Relaxed structures: HfNbSnS6

Sheets with different numbers of (0001) layers were taken from layered HfNbSnS6, stacked as in the bulk. Each sheet stands free in vacuum, and its atoms and in-plane lattice relaxed.

HfNbSnS6 (P312), relaxed in rev-vdW-DF2 (Quantum ESPRESSO):
{"group": "P312", "cell": {"a": 6.313, "c": 5.73}, "sites": [["Hf", "1a", 0, 0, 0], ["Nb", "1c", "1/3", "2/3", 0], ["S", "6l", 0.0187, 0.3413, 0.253], ["Sn", "1e", "2/3", "1/3", 0]]}

A sheet of HfNbSnS6 (P312), 1 layer, relaxed in r2SCAN+D3(BJ) (VASP):
9
Lattice="6.2969 0 0 -3.1485 5.4533 0 0 0 15.8983" pbc="T T F"
S 2.099 0.08 6.521
S 5.178 1.778 6.521
S 2.168 3.596 6.521
Hf 0 0 7.949
Nb 3.148 1.818 7.949
Sn 0 3.636 7.949
S 4.198 0.08 9.378
S 1.119 1.778 9.378
S 4.129 3.596 9.378

A sheet of HfNbSnS6 (P312), 1 layer, relaxed in rev-vdW-DF2 (Quantum ESPRESSO):
9
Lattice="6.3116 0 0 -3.1558 5.466 0 0 0 15.8983" pbc="T T F"
S 2.099 0.096 6.503
S 5.179 1.769 6.503
S 2.19 3.6 6.503
Hf 0 0 7.949
Nb 3.156 1.822 7.949
Sn 0 3.644 7.949
S 4.213 0.096 9.395
S 1.133 1.769 9.395
S 4.122 3.6 9.395

A sheet of HfNbSnS6 (P312), 2 layers, relaxed in r2SCAN+D3(BJ) (VASP):
18
Lattice="6.2977 0 0 -3.1489 5.454 0 0 0 21.6087" pbc="T T F"
S 2.112 0.114 6.476
S 5.143 1.772 6.476
S 2.191 3.568 6.476
Hf 0 0 7.824
Sn 0 3.636 7.817
Nb 3.149 1.818 8.067
S 4.211 0.053 9.33
S 1.089 1.78 9.33
S 4.146 3.621 9.33
S 2.086 0.053 12.279
S 5.209 1.78 12.279
S 2.152 3.621 12.279
Nb 3.149 1.818 13.542
Hf 0 0 13.784
Sn 0 3.636 13.791
S 4.185 0.114 15.133
S 1.155 1.772 15.133
S 4.106 3.568 15.133

A sheet of HfNbSnS6 (P312), 2 layers, relaxed in rev-vdW-DF2 (Quantum ESPRESSO):
18
Lattice="6.3194 0 0 -3.1597 5.4727 0 0 0 21.6087" pbc="T T F"
S 2.116 0.149 6.486
S 5.132 1.758 6.486
S 2.23 3.565 6.486
Hf 0 0 7.832
Sn 0 3.648 7.809
Nb 3.16 1.824 8.139
S 4.236 0.06 9.377
S 1.094 1.774 9.377
S 4.149 3.638 9.377
S 2.084 0.06 12.232
S 5.225 1.774 12.232
S 2.17 3.638 12.232
Nb 3.16 1.824 13.47
Hf 0 0 13.777
Sn 0 3.648 13.799
S 4.203 0.149 15.122
S 1.187 1.758 15.122
S 4.089 3.565 15.122
